Trigonal Ir4SbAs3Se4 from first principles

Ir4SbAs3Se4 was built from IrSbSe (P213) by replacing 75% of the Sb by As in an ordered pattern.

How was it computed?
Structure relaxed by r2SCAN in our DFT code. Also run on that structure: the hybrid HSE06 (VASP). Relaxed separately: PBEsol (our DFT code).

Computing times, on virtual CPUs of a shared AMD EPYC server
Method | k-points | One run
r2SCAN (our DFT code) | 4×4×4 | 51 s on 1 CPU
PBEsol (our DFT code) | 4×4×4 | 32 s on 1 CPU
SCAN (VASP) | 4×4×4 | not given
HSE06 (VASP) | 2×2×2 | not given
DD-RSH-CAM (VASP) | 2×2×2 | not given
One run is the wall time to compute the 12-atom cell from scratch, at fixed geometry with those k-points, plus any analysis of its bands, orbitals and charges, which differs between methods. One run of DD-RSH-CAM (VASP) leaves out the run for its permittivity.

Spin-orbit coupling is left out of the properties listed below, though the crystal holds Ir and Sb.

Where are the atoms?
The crystal is trigonal (R3). Its primitive cell in POSCAR format:
Ir4SbAs3Se4
1.0
6.0422 -0.0351 -0.0351
-0.0351 6.0422 -0.0351
-0.0351 -0.0351 6.0422
Se Sb As Ir
4 1 3 4
Direct
0.874 0.874 0.874
0.6354 0.1308 0.3643
0.3643 0.6354 0.1308
0.1308 0.3643 0.6354
0.6271 0.6271 0.6271
0.871 0.3696 0.1309
0.1309 0.871 0.3696
0.3696 0.1309 0.871
0.2454 0.2454 0.2454
0.2452 0.759 0.7471
0.7471 0.2452 0.759
0.759 0.7471 0.2452

What is known of its stability?
At 0 K, r2SCAN finds no imaginary vibration at the zone centre. Its r2SCAN energy of mixing from IrSbSe and IrAsSe in the P213 structure is +24 meV/atom.

What does the calculation predict?
Property | r2SCAN | HSE06 | PBEsol
Band gap (eV) | 1.49 | 2.01 | 1.08
Formation energy (eV/atom) | −0.570 | n/a | −0.505
Volume per atom (Å³) | 18.38 | n/a | 18.04
Mean static permittivity | 19.4 | n/a | 22.6
Bulk modulus (GPa) | n/a | n/a | 166

In r2SCAN the gap is indirect; the conduction edge is mainly As p and Se p.